Relaxed structures: Zr2ZnIn

Films of Zr2ZnIn with (110) faces were cut to different thicknesses. Each has the bulk's composition, and bare surfaces. The in-plane lattice was held at the bulk's, and all atoms relaxed.

Zr2ZnIn (P4/mmm), relaxed in r2SCAN+D3(BJ):
{"group": "P4/mmm", "cell": {"a": 3.063, "c": 8.411}, "sites": [["In", "1d", 0.5, 0.5, 0.5], ["Zn", "1c", 0.5, 0.5, 0], ["Zr", "2g", 0, 0, 0.227]]}

The (110) surface of Zr2ZnIn (P4/mmm), 4.3 Å film, relaxed in r2SCAN:
8
Lattice="8.4765 0 0 0 4.354 0 0 0 15.1498" pbc="T T F"
In 4.238 0 6.378
Zr 2.098 2.177 6.507
Zr 6.379 2.177 6.507
Zn 0 0 6.803
Zn 0 2.177 8.347
Zr 2.098 0 8.642
Zr 6.379 0 8.642
In 4.238 2.177 8.772

The (110) surface of Zr2ZnIn (P4/mmm), 4.3 Å film, relaxed in PBEsol:
8
Lattice="8.4202 0 0 0 4.2996 0 0 0 15.1498" pbc="T T F"
In 4.21 0 6.407
Zr 2.054 2.15 6.525
Zr 6.366 2.15 6.525
Zn 0 0 6.768
Zn 0 2.15 8.382
Zr 2.054 0 8.625
Zr 6.366 0 8.625
In 4.21 2.15 8.742

The (110) surface of Zr2ZnIn (P4/mmm), 4.3 Å film, relaxed in r2SCAN+D3(BJ):
8
Lattice="8.4207 0 0 0 4.3299 0 0 0 15.1498" pbc="T T F"
In 4.21 0 6.374
Zr 2.079 2.165 6.501
Zr 6.342 2.165 6.501
Zn 0 0 6.794
Zn 0 2.165 8.356
Zr 2.079 0 8.649
Zr 6.342 0 8.649
In 4.21 2.165 8.776

The (110) surface of Zr2ZnIn (P4/mmm), 6.4 Å film, relaxed in r2SCAN:
12
Lattice="8.4765 0 0 0 4.354 0 0 0 17.2996" pbc="T T F"
In 4.238 0 6.293
Zr 1.963 2.177 6.513
Zr 6.514 2.177 6.513
Zn 0 0 6.671
Zr 2.069 0 8.65
Zr 6.407 0 8.65
Zn 0 2.177 8.65
In 4.238 2.177 8.65
Zn 0 0 10.628
Zr 1.963 2.177 10.787
Zr 6.514 2.177 10.787
In 4.238 0 11.007

The (110) surface of Zr2ZnIn (P4/mmm), 6.4 Å film, relaxed in PBEsol:
12
Lattice="8.4202 0 0 0 4.2996 0 0 0 17.2996" pbc="T T F"
In 4.21 0 6.341
Zr 1.946 2.15 6.55
Zr 6.474 2.15 6.55
Zn 0 0 6.665
Zr 2.022 0 8.65
Zr 6.398 0 8.65
Zn 0 2.15 8.65
In 4.21 2.15 8.65
Zn 0 0 10.635
Zr 1.946 2.15 10.75
Zr 6.474 2.15 10.75
In 4.21 0 10.959

The (110) surface of Zr2ZnIn (P4/mmm), 6.4 Å film, relaxed in r2SCAN+D3(BJ):
12
Lattice="8.4207 0 0 0 4.3299 0 0 0 17.2996" pbc="T T F"
In 4.21 0 6.285
Zr 1.95 2.165 6.502
Zr 6.471 2.165 6.502
Zn 0 0 6.668
Zr 2.056 0 8.65
Zr 6.365 0 8.65
Zn 0 2.165 8.65
In 4.21 2.165 8.65
Zn 0 0 10.631
Zr 1.95 2.165 10.798
Zr 6.471 2.165 10.798
In 4.21 0 11.015

The (110) surface of Zr2ZnIn (P4/mmm), 8.6 Å film, relaxed in r2SCAN:
16
Lattice="8.4765 0 0 0 4.354 0 0 0 19.4494" pbc="T T F"
In 4.238 0 6.323
Zr 1.942 2.177 6.5
Zr 6.534 2.177 6.5
Zn 0 0 6.624
In 4.238 2.177 8.543
Zn 0 2.177 8.597
Zr 1.989 0 8.667
Zr 6.488 0 8.667
Zr 1.989 2.177 10.783
Zr 6.488 2.177 10.783
Zn 0 0 10.852
In 4.238 0 10.906
Zn 0 2.177 12.825
Zr 1.942 0 12.949
Zr 6.534 0 12.949
In 4.238 2.177 13.127

The (110) surface of Zr2ZnIn (P4/mmm), 8.6 Å film, relaxed in PBEsol:
16
Lattice="8.4202 0 0 0 4.2996 0 0 0 19.4494" pbc="T T F"
In 4.21 0 6.37
Zr 1.937 2.15 6.54
Zr 6.484 2.15 6.54
Zn 0 0 6.652
Zn 0 2.15 8.612
In 4.21 2.15 8.571
Zr 1.965 0 8.675
Zr 6.456 0 8.675
Zn 0 0 10.837
Zr 1.965 2.15 10.775
Zr 6.456 2.15 10.775
In 4.21 0 10.879
Zn 0 2.15 12.798
Zr 1.937 0 12.91
Zr 6.484 0 12.91
In 4.21 2.15 13.079

The (110) surface of Zr2ZnIn (P4/mmm), 8.6 Å film, relaxed in r2SCAN+D3(BJ):
16
Lattice="8.4207 0 0 0 4.3299 0 0 0 19.4494" pbc="T T F"
In 4.21 0 6.312
Zr 1.927 2.165 6.49
Zr 6.494 2.165 6.49
Zn 0 0 6.626
In 4.21 2.165 8.542
Zn 0 2.165 8.605
Zr 1.982 0 8.666
Zr 6.439 0 8.666
Zn 0 0 10.844
Zr 1.982 2.165 10.784
Zr 6.439 2.165 10.784
In 4.21 0 10.908
Zn 0 2.165 12.823
Zr 1.927 0 12.959
Zr 6.494 0 12.959
In 4.21 2.165 13.137
